Relaxed structures: C12H4F4Cl2Se2

A uniaxial stress strained C12H4F4Cl2Se2 along [010]. Positive strain is tensile. The atoms and the rest of the lattice relaxed, so that the only stress is the imposed one.

C12H4F4Cl2Se2 (P-1), relaxed in HSE06+D3 (VASP):
{"group": "P-1", "cell": {"a": 6.1, "b": 7.406, "c": 7.998, "alpha": 71.22, "beta": 79.88, "gamma": 85.28}, "sites": [["C", "2i", 0.2814, 0.0417, 0.0615], ["C", "2i", 0.2935, 0.4386, 0.5931], ["C", "2i", 0.3359, 0.6317, 0.537], ["C", "2i", 0.3368, 0.8671, 0.0339], ["C", "2i", 0.4439, 0.1759, 0.0281], ["C", "2i", 0.455, 0.3086, 0.5565], ["Cl", "2i", 0.1381, 0.7911, 0.5818], ["F", "2i", 0.0943, 0.3758, 0.6832], ["F", "2i", 0.4071, 0.1249, 0.6108], ["H", "2i", 0.1092, 0.072, 0.1091], ["H", "2i", 0.2058, 0.767, 0.0593], ["Se", "2i", 0.3464, 0.4054, 0.0812]]}

C12H4F4Cl2Se2 (P-1), relaxed in rVV10 (our DFT code):
{"group": "P-1", "cell": {"a": 5.938, "b": 7.502, "c": 7.696, "alpha": 70.08, "beta": 81.05, "gamma": 84.34}, "sites": [["C", "2i", 0.2742, 0.0406, 0.0642], ["C", "2i", 0.286, 0.4422, 0.5923], ["C", "2i", 0.3344, 0.633, 0.5412], ["C", "2i", 0.3351, 0.8663, 0.0371], ["C", "2i", 0.4386, 0.1755, 0.0276], ["C", "2i", 0.449, 0.3107, 0.5511], ["Cl", "2i", 0.1326, 0.7963, 0.5901], ["F", "2i", 0.0778, 0.3825, 0.6811], ["F", "2i", 0.3945, 0.1286, 0.5996], ["H", "2i", 0.0968, 0.0697, 0.1138], ["H", "2i", 0.2027, 0.7657, 0.0652], ["Se", "2i", 0.3331, 0.409, 0.077]]}

C12H4F4Cl2Se2 (P-1), -0.5% uniaxial strain along [010], relaxed in HSE06+D3 (VASP):
{"group": "P-1", "cell": {"a": 6.083, "b": 7.376, "c": 8.011, "alpha": 71.68, "beta": 80.0, "gamma": 85.52}, "sites": [["C", "2i", 0.2808, 0.0408, 0.0621], ["C", "2i", 0.2937, 0.4381, 0.5938], ["C", "2i", 0.3351, 0.6319, 0.5363], ["C", "2i", 0.3366, 0.866, 0.0335], ["C", "2i", 0.4435, 0.1759, 0.0291], ["C", "2i", 0.456, 0.3079, 0.5579], ["Cl", "2i", 0.1365, 0.7915, 0.5809], ["F", "2i", 0.0946, 0.3748, 0.6846], ["F", "2i", 0.4089, 0.1236, 0.6133], ["H", "2i", 0.1082, 0.0706, 0.1101], ["H", "2i", 0.2056, 0.7652, 0.0584], ["Se", "2i", 0.3466, 0.4058, 0.0828]]}

C12H4F4Cl2Se2 (P-1), -0.5% uniaxial strain along [010], relaxed in rVV10 (our DFT code):
{"group": "P-1", "cell": {"a": 5.944, "b": 7.464, "c": 7.692, "alpha": 70.52, "beta": 80.99, "gamma": 84.54}, "sites": [["C", "2i", 0.2739, 0.0405, 0.0635], ["C", "2i", 0.2867, 0.4412, 0.5929], ["C", "2i", 0.3336, 0.6331, 0.5409], ["C", "2i", 0.3352, 0.8658, 0.0355], ["C", "2i", 0.4382, 0.1758, 0.0284], ["C", "2i", 0.4505, 0.3096, 0.5522], ["Cl", "2i", 0.1308, 0.7963, 0.5898], ["F", "2i", 0.079, 0.3805, 0.6821], ["F", "2i", 0.3974, 0.1264, 0.6016], ["H", "2i", 0.0964, 0.0698, 0.1124], ["H", "2i", 0.2029, 0.765, 0.0619], ["Se", "2i", 0.333, 0.4098, 0.0782]]}

C12H4F4Cl2Se2 (P-1), -0.5% uniaxial strain along [010], relaxed in r2SCAN+D3(BJ) (our DFT code):
{"group": "P-1", "cell": {"a": 5.965, "b": 7.396, "c": 7.719, "alpha": 71.21, "beta": 81.54, "gamma": 85.19}, "sites": [["C", "2i", 0.2774, 0.0406, 0.0628], ["C", "2i", 0.2901, 0.4396, 0.593], ["C", "2i", 0.3349, 0.6324, 0.5386], ["C", "2i", 0.3361, 0.8648, 0.0366], ["C", "2i", 0.4407, 0.1769, 0.0267], ["C", "2i", 0.453, 0.3085, 0.5547], ["Cl", "2i", 0.1345, 0.7939, 0.5863], ["F", "2i", 0.0881, 0.3785, 0.682], ["F", "2i", 0.403, 0.1261, 0.6057], ["H", "2i", 0.1027, 0.07, 0.1116], ["H", "2i", 0.2049, 0.7632, 0.0641], ["Se", "2i", 0.3389, 0.4096, 0.0755]]}

C12H4F4Cl2Se2 (P-1), -1% uniaxial strain along [010], relaxed in HSE06+D3 (VASP):
{"group": "P-1", "cell": {"a": 6.095, "b": 7.34, "c": 8.017, "alpha": 72.63, "beta": 79.71, "gamma": 85.97}, "sites": [["C", "2i", 0.2804, 0.0408, 0.0613], ["C", "2i", 0.2943, 0.4375, 0.5953], ["C", "2i", 0.3343, 0.6318, 0.5356], ["C", "2i", 0.3364, 0.8659, 0.0311], ["C", "2i", 0.4434, 0.1758, 0.0307], ["C", "2i", 0.4574, 0.3074, 0.56], ["Cl", "2i", 0.1349, 0.7913, 0.5796], ["F", "2i", 0.0959, 0.3737, 0.6876], ["F", "2i", 0.4117, 0.1225, 0.6176], ["H", "2i", 0.1077, 0.071, 0.1083], ["H", "2i", 0.2055, 0.7649, 0.0536], ["Se", "2i", 0.3477, 0.4063, 0.0856]]}

C12H4F4Cl2Se2 (P-1), -1% uniaxial strain along [010], relaxed in rVV10 (our DFT code):
{"group": "P-1", "cell": {"a": 5.951, "b": 7.426, "c": 7.687, "alpha": 70.99, "beta": 80.93, "gamma": 84.76}, "sites": [["C", "2i", 0.2737, 0.0403, 0.0629], ["C", "2i", 0.2873, 0.4402, 0.5936], ["C", "2i", 0.3328, 0.6331, 0.5405], ["C", "2i", 0.3353, 0.8653, 0.034], ["C", "2i", 0.4379, 0.176, 0.0292], ["C", "2i", 0.4519, 0.3086, 0.5534], ["Cl", "2i", 0.1293, 0.7964, 0.5893], ["F", "2i", 0.0802, 0.3786, 0.6834], ["F", "2i", 0.4, 0.1244, 0.6037], ["H", "2i", 0.096, 0.0697, 0.1112], ["H", "2i", 0.2032, 0.7642, 0.0588], ["Se", "2i", 0.333, 0.4107, 0.0795]]}

C12H4F4Cl2Se2 (P-1), -1% uniaxial strain along [010], relaxed in r2SCAN+D3(BJ) (our DFT code):
{"group": "P-1", "cell": {"a": 5.972, "b": 7.36, "c": 7.716, "alpha": 71.77, "beta": 81.41, "gamma": 85.42}, "sites": [["C", "2i", 0.277, 0.0405, 0.0622], ["C", "2i", 0.2907, 0.4387, 0.5941], ["C", "2i", 0.334, 0.6324, 0.5382], ["C", "2i", 0.3361, 0.8644, 0.0349], ["C", "2i", 0.4404, 0.1771, 0.0277], ["C", "2i", 0.4546, 0.3076, 0.5561], ["Cl", "2i", 0.1327, 0.7939, 0.5859], ["F", "2i", 0.0894, 0.3767, 0.684], ["F", "2i", 0.406, 0.1242, 0.6083], ["H", "2i", 0.1021, 0.07, 0.1103], ["H", "2i", 0.205, 0.7625, 0.0607], ["Se", "2i", 0.339, 0.4103, 0.0772]]}

C12H4F4Cl2Se2 (P-1), -1.5% uniaxial strain along [010], relaxed in HSE06+D3 (VASP):
{"group": "P-1", "cell": {"a": 6.101, "b": 7.305, "c": 8.022, "alpha": 73.93, "beta": 79.52, "gamma": 86.45}, "sites": [["C", "2i", 0.2798, 0.0412, 0.0597], ["C", "2i", 0.2953, 0.4371, 0.597], ["C", "2i", 0.3331, 0.6314, 0.5354], ["C", "2i", 0.3359, 0.8662, 0.0274], ["C", "2i", 0.4433, 0.1759, 0.0326], ["C", "2i", 0.4596, 0.3074, 0.5619], ["Cl", "2i", 0.1327, 0.7905, 0.5793], ["F", "2i", 0.0981, 0.3727, 0.6909], ["F", "2i", 0.4158, 0.1224, 0.6211], ["H", "2i", 0.1068, 0.0721, 0.1051], ["H", "2i", 0.205, 0.7652, 0.0466], ["Se", "2i", 0.3486, 0.4076, 0.0885]]}

C12H4F4Cl2Se2 (P-1), -1.5% uniaxial strain along [010], relaxed in rVV10 (our DFT code):
{"group": "P-1", "cell": {"a": 5.962, "b": 7.389, "c": 7.682, "alpha": 71.66, "beta": 80.76, "gamma": 85.05}, "sites": [["C", "2i", 0.2734, 0.0404, 0.062], ["C", "2i", 0.288, 0.4394, 0.5946], ["C", "2i", 0.3319, 0.6332, 0.5398], ["C", "2i", 0.3353, 0.8651, 0.0318], ["C", "2i", 0.4377, 0.1761, 0.0304], ["C", "2i", 0.4535, 0.3076, 0.555], ["Cl", "2i", 0.1275, 0.7965, 0.5884], ["F", "2i", 0.0816, 0.3769, 0.6853], ["F", "2i", 0.403, 0.1225, 0.6066], ["H", "2i", 0.0956, 0.07, 0.1094], ["H", "2i", 0.2033, 0.7638, 0.0545], ["Se", "2i", 0.3335, 0.4114, 0.0816]]}

C12H4F4Cl2Se2 (P-1), -1.5% uniaxial strain along [010], relaxed in r2SCAN+D3(BJ) (our DFT code):
{"group": "P-1", "cell": {"a": 5.986, "b": 7.324, "c": 7.704, "alpha": 72.58, "beta": 81.15, "gamma": 85.7}, "sites": [["C", "2i", 0.2766, 0.0407, 0.0609], ["C", "2i", 0.2914, 0.438, 0.5953], ["C", "2i", 0.333, 0.6324, 0.5378], ["C", "2i", 0.3362, 0.8643, 0.0326], ["C", "2i", 0.4399, 0.1773, 0.0287], ["C", "2i", 0.4563, 0.3069, 0.5578], ["Cl", "2i", 0.1306, 0.794, 0.5852], ["F", "2i", 0.0909, 0.3753, 0.6863], ["F", "2i", 0.4093, 0.1229, 0.6112], ["H", "2i", 0.1014, 0.0707, 0.1078], ["H", "2i", 0.2051, 0.7623, 0.056], ["Se", "2i", 0.3389, 0.4114, 0.079]]}

C12H4F4Cl2Se2 (P-1), -1.5% uniaxial strain along [010], other dimensions held, relaxed in HSE06+D3 (VASP):
{"group": "P-1", "cell": {"a": 6.082, "b": 7.302, "c": 8.011, "alpha": 70.99, "beta": 80.15, "gamma": 85.36}, "sites": [["C", "2i", 0.2801, 0.0401, 0.0611], ["C", "2i", 0.2948, 0.4352, 0.5947], ["C", "2i", 0.334, 0.632, 0.5368], ["C", "2i", 0.3373, 0.8649, 0.0313], ["C", "2i", 0.4423, 0.1761, 0.0302], ["C", "2i", 0.4582, 0.3049, 0.5582], ["Cl", "2i", 0.1339, 0.7916, 0.5817], ["F", "2i", 0.0968, 0.3692, 0.6863], ["F", "2i", 0.4131, 0.1178, 0.6141], ["H", "2i", 0.1073, 0.0699, 0.1082], ["H", "2i", 0.2069, 0.7632, 0.0539], ["Se", "2i", 0.3456, 0.4072, 0.0836]]}

C12H4F4Cl2Se2 (P-1), -1.5% uniaxial strain along [010], other dimensions held, relaxed in rVV10 (our DFT code):
{"group": "P-1", "cell": {"a": 5.935, "b": 7.389, "c": 7.685, "alpha": 70.38, "beta": 81.04, "gamma": 84.44}, "sites": [["C", "2i", 0.273, 0.0404, 0.0628], ["C", "2i", 0.2874, 0.4389, 0.5938], ["C", "2i", 0.332, 0.6333, 0.5412], ["C", "2i", 0.3354, 0.865, 0.0334], ["C", "2i", 0.4372, 0.1762, 0.0297], ["C", "2i", 0.4529, 0.3071, 0.5529], ["Cl", "2i", 0.1271, 0.7967, 0.5904], ["F", "2i", 0.0804, 0.3761, 0.6839], ["F", "2i", 0.402, 0.1215, 0.6029], ["H", "2i", 0.0949, 0.0698, 0.1111], ["H", "2i", 0.2033, 0.7636, 0.0575], ["Se", "2i", 0.3323, 0.4116, 0.0799]]}

C12H4F4Cl2Se2 (P-1), -1.5% uniaxial strain along [010], other dimensions held, relaxed in r2SCAN+D3(BJ) (our DFT code):
{"group": "P-1", "cell": {"a": 5.951, "b": 7.322, "c": 7.727, "alpha": 70.86, "beta": 81.73, "gamma": 85.08}, "sites": [["C", "2i", 0.2764, 0.0401, 0.0621], ["C", "2i", 0.2911, 0.4369, 0.5941], ["C", "2i", 0.3333, 0.6324, 0.539], ["C", "2i", 0.3364, 0.8637, 0.0347], ["C", "2i", 0.4396, 0.1773, 0.0278], ["C", "2i", 0.4556, 0.3058, 0.5554], ["Cl", "2i", 0.1308, 0.7939, 0.5871], ["F", "2i", 0.0901, 0.3732, 0.6842], ["F", "2i", 0.4083, 0.1207, 0.6071], ["H", "2i", 0.1012, 0.0694, 0.1103], ["H", "2i", 0.2054, 0.7612, 0.0601], ["Se", "2i", 0.3381, 0.4111, 0.0768]]}
